Relaxed structures: InGa7Sb8

In InGa7Sb8, one Sb atom in 24 (site 8 of 8) was replaced by As or Bi. All runs used one cell of 48 atoms, in which the atoms and the lattice relaxed.

InGa7Sb8 (Cm), relaxed in r2SCAN:
{"group": "Cm", "cell": {"a": 7.57, "b": 4.371, "c": 28.714, "beta": 95.02}, "sites": [["Ga", "2a", 0.0011, 0, 0.0034], ["Ga", "2a", 0.1244, 0, 0.3733], ["Ga", "2a", 0.1267, 0.5, 0.8802], ["Ga", "2a", 0.25, 0.5, 0.25], ["Ga", "2a", 0.3733, 0.5, 0.6198], ["Ga", "2a", 0.3756, 0, 0.1267], ["Ga", "2a", 0.4988, 0, 0.4965], ["In", "2a", 0.2496, 0, 0.7491], ["Sb", "2a", 0.0935, 0, 0.2805], ["Sb", "2a", 0.0959, 0.5, 0.7878], ["Sb", "2a", 0.2168, 0, 0.6504], ["Sb", "2a", 0.2191, 0.5, 0.1572], ["Sb", "2a", 0.3424, 0.5, 0.527], ["Sb", "2a", 0.3447, 0, 0.0339], ["Sb", "2a", 0.4679, 0, 0.4037], ["Sb", "2a", 0.4702, 0.5, 0.9106]]}

InGa7Sb8 (Cm), relaxed in PBEsol:
{"group": "Cm", "cell": {"a": 7.541, "b": 4.357, "c": 28.652, "beta": 95.0}, "sites": [["Ga", "2a", 0.0012, 0.5, 0.5036], ["Ga", "2a", 0.1244, 0.5, 0.8731], ["Ga", "2a", 0.1268, 0, 0.3804], ["Ga", "2a", 0.25, 0, 0.7499], ["Ga", "2a", 0.3733, 0, 0.1196], ["Ga", "2a", 0.3756, 0.5, 0.6267], ["Ga", "2a", 0.4989, 0.5, 0.9964], ["In", "2a", 0.2506, 0.5, 0.2516], ["Sb", "2a", 0.0297, 0, 0.0892], ["Sb", "2a", 0.0321, 0.5, 0.5963], ["Sb", "2a", 0.1553, 0.5, 0.9659], ["Sb", "2a", 0.1576, 0, 0.473], ["Sb", "2a", 0.2809, 0, 0.8427], ["Sb", "2a", 0.2832, 0.5, 0.3499], ["Sb", "2a", 0.404, 0, 0.2121], ["Sb", "2a", 0.4065, 0.5, 0.7195]]}

InGa7Sb8 (started in Cm), relaxed in r2SCANh:
{"group": "R3m", "cell": {"a": 4.36, "c": 85.618}, "sites": [["Ga", "3a", 0, 0, 0.0011], ["Ga", "3a", 0, 0, 0.1244], ["Ga", "3a", 0, 0, 0.3756], ["Ga", "3a", 0, 0, 0.4988], ["Ga", "3a", 0, 0, 0.6267], ["Ga", "3a", 0, 0, 0.75], ["Ga", "3a", 0, 0, 0.8733], ["In", "3a", 0, 0, 0.2497], ["Sb", "3a", 0, 0, 0.0935], ["Sb", "3a", 0, 0, 0.2168], ["Sb", "3a", 0, 0, 0.3446], ["Sb", "3a", 0, 0, 0.4679], ["Sb", "3a", 0, 0, 0.5959], ["Sb", "3a", 0, 0, 0.719], ["Sb", "3a", 0, 0, 0.8423], ["Sb", "3a", 0, 0, 0.9702]]}

InGa7Sb8 (started in Cm), relaxed in HSE06:
{"group": "R3m", "cell": {"a": 4.376, "c": 85.896}, "sites": [["Ga", "3a", 0, 0, 0.1267], ["Ga", "3a", 0, 0, 0.25], ["Ga", "3a", 0, 0, 0.3734], ["Ga", "3a", 0, 0, 0.5011], ["Ga", "3a", 0, 0, 0.6245], ["Ga", "3a", 0, 0, 0.8756], ["Ga", "3a", 0, 0, 0.9989], ["In", "3a", 0, 0, 0.7503], ["Sb", "3a", 0, 0, 0.0299], ["Sb", "3a", 0, 0, 0.1576], ["Sb", "3a", 0, 0, 0.281], ["Sb", "3a", 0, 0, 0.4042], ["Sb", "3a", 0, 0, 0.5321], ["Sb", "3a", 0, 0, 0.6555], ["Sb", "3a", 0, 0, 0.7832], ["Sb", "3a", 0, 0, 0.9065]]}

As substituting for Sb (site 8 of 8) in InGa7Sb8 (Cm), 1 in 24, relaxed in r2SCAN:
48
Lattice="6.535 -3.773 0.0016 6.5371 3.7766 0.0008 -2.1733 1.2548 28.5313" pbc="T T T"
Ga -0.001 0 0.087
Ga 4.357 0.002 0.087
Sb 6.552 -1.247 0.923
Sb 4.342 2.527 0.922
Sb 8.715 2.501 0.923
Ga 6.549 -1.249 3.577
Ga 4.345 2.525 3.576
Ga 8.715 2.503 3.577
Sb 4.366 -2.511 4.454
Sb 2.18 1.249 4.453
Sb 6.529 1.265 4.455
Ga 4.361 -2.514 7.108
Ga 2.18 1.255 7.107
Ga 6.534 1.261 7.109
Sb 0.002 -0.001 7.989
Sb 4.359 0 7.989
Sb 8.717 0.001 7.98
Ga 0.002 0 10.642
Ga 4.359 0 10.643
Ga 8.717 0.001 10.636
Sb 6.539 -1.256 11.519
Sb 4.36 2.516 11.518
Sb 8.717 2.516 11.519
Ga 6.539 -1.256 14.172
Ga 4.362 2.516 14.172
Ga 8.716 2.516 14.172
Sb 4.36 -2.517 15.047
Sb 2.182 1.256 15.046
Sb 6.539 1.258 15.059
Ga 4.36 -2.517 17.699
Ga 2.182 1.257 17.698
Ga 6.54 1.258 17.717
Sb 0.004 0.004 18.585
Sb 4.356 -0.005 18.585
Sb 8.725 -0.003 18.585
In 0.004 0.007 21.407
In 4.353 -0.006 21.407
In 8.726 -0.004 21.407
Sb 6.541 -1.242 22.532
Sb 4.379 2.506 22.531
Sb 8.705 2.507 22.532
Ga 6.539 -1.134 25.183
Ga 4.469 2.454 25.182
Ga 8.611 2.455 25.183
Sb 4.361 -2.517 25.982
Sb 2.183 1.256 25.982
As 6.54 1.258 25.99
Ga 6.541 1.258 28.49

As substituting for Sb (site 8 of 8) in InGa7Sb8 (Cm), 1 in 24, relaxed in PBEsol:
48
Lattice="6.5111 -3.7592 0.0023 6.5132 3.7629 0.0012 -2.1627 1.2487 28.4446" pbc="T T T"
Ga -0.001 0.001 0.086
Ga 4.34 0.002 0.087
Sb 6.528 -1.242 0.921
Sb 4.325 2.518 0.92
Sb 8.683 2.491 0.921
Ga 6.526 -1.244 3.568
Ga 4.328 2.517 3.566
Ga 8.683 2.494 3.568
Sb 4.35 -2.501 4.441
Sb 2.172 1.243 4.44
Sb 6.504 1.26 4.442
Ga 4.346 -2.505 7.087
Ga 2.173 1.249 7.086
Ga 6.511 1.257 7.088
Sb 0.002 -0.001 7.965
Sb 4.343 0 7.966
Sb 8.685 0.001 7.956
Ga 0.003 -0.001 10.609
Ga 4.344 -0.001 10.61
Ga 8.686 0 10.603
Sb 6.517 -1.252 11.484
Sb 4.346 2.507 11.483
Sb 8.686 2.506 11.484
Ga 6.517 -1.251 14.129
Ga 4.348 2.505 14.128
Ga 8.686 2.505 14.129
Sb 4.346 -2.509 15.001
Sb 2.176 1.251 15
Sb 6.517 1.253 15.015
Ga 4.347 -2.509 17.644
Ga 2.177 1.251 17.643
Ga 6.518 1.252 17.663
Sb 0.006 0.003 18.528
Sb 4.342 -0.006 18.529
Sb 8.695 -0.005 18.529
In 0.005 0.006 21.333
In 4.339 -0.006 21.334
In 8.696 -0.005 21.335
Sb 6.519 -1.238 22.47
Sb 4.363 2.496 22.469
Sb 8.675 2.497 22.47
Ga 6.518 -1.131 25.116
Ga 4.455 2.443 25.115
Ga 8.582 2.444 25.116
Sb 4.348 -2.51 25.902
Sb 2.178 1.25 25.901
As 6.519 1.252 25.913
Ga 6.519 1.252 28.405

As substituting for Sb (site 8 of 8) in InGa7Sb8 (Cm), 1 in 24, relaxed in r2SCANh:
48
Lattice="6.5183 -3.7633 -0.0003 6.5183 3.7634 -0.0002 -2.1739 1.2551 28.451" pbc="T T T"
Ga 0 0 0.087
Ga 4.345 0 0.087
Sb 6.534 -1.245 0.917
Sb 4.329 2.518 0.917
Sb 8.691 2.49 0.917
Ga 6.532 -1.246 3.566
Ga 4.332 2.517 3.566
Ga 8.691 2.493 3.566
Sb 4.354 -2.504 4.44
Sb 2.173 1.245 4.44
Sb 6.51 1.259 4.44
Ga 4.348 -2.507 7.088
Ga 2.173 1.251 7.089
Ga 6.515 1.256 7.089
Sb 0 0 7.966
Sb 4.345 0 7.966
Sb 8.691 0 7.956
Ga 0 0.001 10.614
Ga 4.345 0 10.614
Ga 8.691 0 10.607
Sb 6.519 -1.253 11.486
Sb 4.345 2.509 11.486
Sb 8.69 2.508 11.486
Ga 6.518 -1.252 14.135
Ga 4.346 2.509 14.135
Ga 8.689 2.508 14.135
Sb 4.345 -2.508 15.005
Sb 2.172 1.254 15.005
Sb 6.517 1.255 15.016
Ga 4.345 -2.508 17.653
Ga 2.172 1.255 17.653
Ga 6.517 1.255 17.67
Sb -0.001 0.007 18.535
Sb 4.339 -0.003 18.535
Sb 8.696 -0.003 18.535
In 0 0.009 21.35
In 4.338 -0.005 21.35
In 8.699 -0.005 21.349
Sb 6.518 -1.237 22.458
Sb 4.361 2.5 22.457
Sb 8.676 2.5 22.458
Ga 6.516 -1.131 25.099
Ga 4.45 2.449 25.098
Ga 8.583 2.449 25.099
Sb 4.344 -2.508 25.907
Sb 2.171 1.256 25.907
As 6.516 1.256 25.911
Ga 6.517 1.255 28.407

As substituting for Sb (site 8 of 8) in InGa7Sb8 (Cm), 1 in 24, relaxed in HSE06:
48
Lattice="6.5422 -3.7771 -0.0004 6.5429 3.7783 -0.0002 -2.1821 1.2598 28.5443" pbc="T T T"
Ga 0 0 0.085
Ga 4.361 0.001 0.084
Sb 6.558 -1.249 0.917
Sb 4.346 2.528 0.917
Sb 8.724 2.501 0.917
Ga 6.555 -1.251 3.576
Ga 4.348 2.527 3.576
Ga 8.723 2.504 3.576
Sb 4.37 -2.513 4.453
Sb 2.181 1.25 4.453
Sb 6.534 1.265 4.454
Ga 4.364 -2.516 7.113
Ga 2.181 1.256 7.113
Ga 6.539 1.262 7.113
Sb 0 0 7.993
Sb 4.361 0 7.993
Sb 8.724 0.001 7.983
Ga 8.723 0.001 10.645
Ga -0.001 0.001 10.652
Ga 4.361 0 10.651
Sb 6.543 -1.257 11.526
Sb 4.361 2.519 11.526
Sb 8.722 2.518 11.526
Ga 6.542 -1.256 14.186
Ga 4.362 2.519 14.186
Ga 8.721 2.518 14.186
Sb 4.361 -2.518 15.059
Sb 2.18 1.259 15.059
Sb 6.542 1.26 15.069
Ga 4.36 -2.517 17.717
Ga 2.18 1.26 17.717
Ga 6.541 1.261 17.734
Sb -0.001 0.007 18.601
Sb 4.355 -0.002 18.601
Sb 8.728 -0.002 18.601
In 0.001 0.009 21.422
In 4.355 -0.005 21.422
In 8.732 -0.004 21.421
Sb 6.543 -1.242 22.522
Sb 4.378 2.51 22.521
Sb 8.71 2.51 22.522
Ga 6.54 -1.136 25.173
Ga 4.464 2.46 25.173
Ga 8.616 2.461 25.173
Sb 4.359 -2.517 25.987
Sb 2.178 1.261 25.987
As 6.54 1.261 25.99
Ga 6.541 1.261 28.499

Bi substituting for Sb (site 8 of 8) in InGa7Sb8 (Cm), 1 in 24, relaxed in r2SCAN:
48
Lattice="6.5651 -3.7904 0.0015 6.5668 3.7933 0.0007 -2.1835 1.2606 28.6564" pbc="T T T"
Ga -0.001 0 0.106
Ga 4.376 0.002 0.107
Ga 8.754 0.002 0.159
Sb 2.188 -1.256 0.993
Sb 6.559 -1.266 0.994
Sb 4.384 2.525 0.994
Ga 2.188 -1.257 3.651
Ga 6.56 -1.266 3.651
Ga 4.383 2.526 3.651
Sb 2.189 1.269 4.52
Sb 6.57 1.263 4.52
Sb 10.94 1.264 4.521
Ga 2.19 1.266 7.176
Ga 6.568 1.264 7.176
Ga 10.943 1.265 7.177
Sb 0.001 -0.001 8.043
Sb 4.379 0 8.044
Sb 8.756 0.001 8.049
Ga 0.002 -0.001 10.699
Ga 4.379 0 10.7
Ga 8.756 0.001 10.704
Sb 2.191 -1.264 11.57
Sb 6.568 -1.264 11.571
Sb 4.38 2.528 11.57
Ga 2.192 -1.264 14.225
Ga 6.568 -1.265 14.226
Ga 4.38 2.528 14.225
Sb 4.38 -2.529 15.097
Sb 2.192 1.263 15.097
Sb 6.57 1.263 15.092
Ga 6.57 1.263 17.746
Ga 4.38 -2.529 17.754
Ga 2.192 1.263 17.753
Sb 4.384 0 18.622
Sb 8.756 0.001 18.623
Sb 6.571 3.788 18.622
In 4.384 0 21.446
In 8.756 0.001 21.447
In 6.571 3.788 21.446
Sb 2.199 -1.263 22.555
Sb 6.571 -1.272 22.556
Sb 4.377 2.529 22.556
Ga 6.569 -1.319 25.2
Ga 2.239 -1.238 25.2
Ga 4.335 2.554 25.2
Sb 4.381 -2.529 26.1
Sb 2.193 1.262 26.099
Bi 6.571 1.263 26.093

Bi substituting for Sb (site 8 of 8) in InGa7Sb8 (Cm), 1 in 24, relaxed in PBEsol:
48
Lattice="6.5391 -3.7754 0.0027 6.5435 3.7829 0.0014 -2.1708 1.2533 28.5822" pbc="T T T"
Ga -0.002 0.001 0.11
Ga 4.359 0.003 0.111
Ga 8.72 0.006 0.166
Sb 6.533 -1.26 0.997
Sb 2.18 -1.25 0.996
Sb 4.369 2.518 0.996
Ga 2.18 -1.251 3.646
Ga 6.534 -1.26 3.648
Ga 4.368 2.518 3.647
Sb 2.182 1.265 4.511
Sb 6.547 1.26 4.512
Sb 10.9 1.263 4.514
Ga 2.183 1.262 7.16
Ga 6.545 1.262 7.161
Ga 10.903 1.264 7.163
Sb 0.003 -0.002 8.023
Sb 4.364 0.001 8.025
Sb 8.724 0.004 8.031
Ga 0.003 -0.002 10.672
Ga 4.364 0.001 10.673
Ga 8.725 0.003 10.678
Sb 2.184 -1.26 11.54
Sb 6.544 -1.259 11.541
Sb 4.367 2.519 11.54
Ga 2.185 -1.26 14.187
Ga 6.545 -1.26 14.188
Ga 4.367 2.52 14.187
Sb 4.365 -2.521 15.058
Sb 2.187 1.258 15.057
Sb 6.548 1.26 15.052
Ga 4.365 -2.521 17.705
Ga 2.187 1.258 17.704
Ga 6.548 1.26 17.697
Sb 4.371 0 18.57
Sb 8.727 0.002 18.572
Sb 6.551 3.775 18.57
In 4.369 0 21.377
In 8.725 0.003 21.379
In 6.549 3.777 21.377
Sb 2.195 -1.261 22.498
Sb 6.55 -1.268 22.5
Sb 4.367 2.519 22.499
Ga 6.546 -1.313 25.138
Ga 2.232 -1.235 25.136
Ga 4.322 2.545 25.136
Sb 4.367 -2.522 26.037
Sb 2.189 1.257 26.036
Bi 6.55 1.259 26.032

Bi substituting for Sb (site 8 of 8) in InGa7Sb8 (Cm), 1 in 24, relaxed in r2SCANh:
48
Lattice="6.5482 -3.7806 -0.0002 6.5482 3.7805 -0.0001 -2.1835 1.2606 28.5735" pbc="T T T"
Ga 0 0 0.103
Ga 4.365 0 0.103
Ga 8.731 0 0.152
Sb 2.183 -1.253 0.986
Sb 6.542 -1.264 0.986
Sb 4.372 2.517 0.986
Ga 2.182 -1.254 3.637
Ga 6.542 -1.263 3.637
Ga 4.371 2.517 3.637
Sb 2.182 1.264 4.503
Sb 6.551 1.258 4.503
Sb 10.91 1.258 4.503
Ga 2.182 1.262 7.154
Ga 6.549 1.26 7.153
Ga 10.912 1.26 7.153
Sb 0 0 8.018
Sb 4.365 0 8.018
Sb 8.731 0 8.022
Ga 0 0 10.669
Ga 4.365 0 10.669
Ga 8.731 0 10.672
Sb 2.183 -1.259 11.536
Sb 6.548 -1.261 11.536
Sb 4.365 2.52 11.536
Ga 2.183 -1.259 14.187
Ga 6.548 -1.261 14.187
Ga 4.365 2.521 14.187
Sb 6.548 1.26 15.049
Sb 4.365 -2.52 15.054
Sb 2.183 1.26 15.054
Ga 4.365 -2.52 17.706
Ga 2.182 1.26 17.706
Ga 6.548 1.26 17.699
Sb 4.368 0.002 18.573
Sb 8.728 0.002 18.573
Sb 6.548 3.778 18.573
In 4.368 0.002 21.39
In 8.728 0.002 21.39
In 6.548 3.777 21.39
Sb 2.188 -1.257 22.485
Sb 6.548 -1.267 22.485
Sb 4.359 2.524 22.485
Ga 6.547 -1.312 25.124
Ga 2.227 -1.233 25.124
Ga 4.319 2.547 25.124
Sb 4.365 -2.52 26.018
Sb 2.182 1.261 26.019
Bi 6.547 1.261 26.011

Bi substituting for Sb (site 8 of 8) in InGa7Sb8 (Cm), 1 in 24, relaxed in HSE06:
48
Lattice="6.5715 -3.794 -0.0002 6.5724 3.7957 -0.0001 -2.1913 1.2651 28.6611" pbc="T T T"
Ga 0 0 0.1
Ga 4.381 0.001 0.099
Ga 8.762 0.001 0.147
Sb 2.19 -1.257 0.984
Sb 6.565 -1.268 0.984
Sb 4.388 2.527 0.984
Ga 2.19 -1.258 3.645
Ga 6.566 -1.267 3.645
Ga 4.387 2.528 3.645
Sb 2.191 1.269 4.515
Sb 6.575 1.264 4.514
Sb 10.95 1.264 4.515
Ga 2.19 1.267 7.175
Ga 6.573 1.265 7.175
Ga 10.952 1.266 7.175
Sb 0 0 8.043
Sb 4.381 0.001 8.043
Sb 8.762 0.001 8.047
Ga 0 0 10.704
Ga 4.381 0.001 10.704
Ga 8.762 0.001 10.707
Sb 2.191 -1.264 11.574
Sb 6.571 -1.265 11.574
Sb 4.381 2.531 11.574
Ga 2.191 -1.264 14.235
Ga 6.571 -1.265 14.235
Ga 4.381 2.531 14.235
Sb 4.381 -2.529 15.105
Sb 2.191 1.266 15.105
Sb 6.572 1.266 15.1
Ga 4.38 -2.529 17.767
Ga 2.19 1.266 17.768
Ga 6.571 1.266 17.761
Sb 4.383 0.002 18.636
Sb 8.76 0.003 18.636
Sb 6.572 3.793 18.636
In 4.384 0.002 21.46
In 8.761 0.002 21.46
In 6.572 3.793 21.46
Sb 2.196 -1.262 22.547
Sb 6.573 -1.27 22.546
Sb 4.377 2.533 22.547
Ga 6.57 -1.315 25.196
Ga 2.234 -1.238 25.196
Ga 4.336 2.557 25.196
Sb 4.38 -2.529 26.092
Sb 2.19 1.266 26.093
Bi 6.571 1.266 26.085
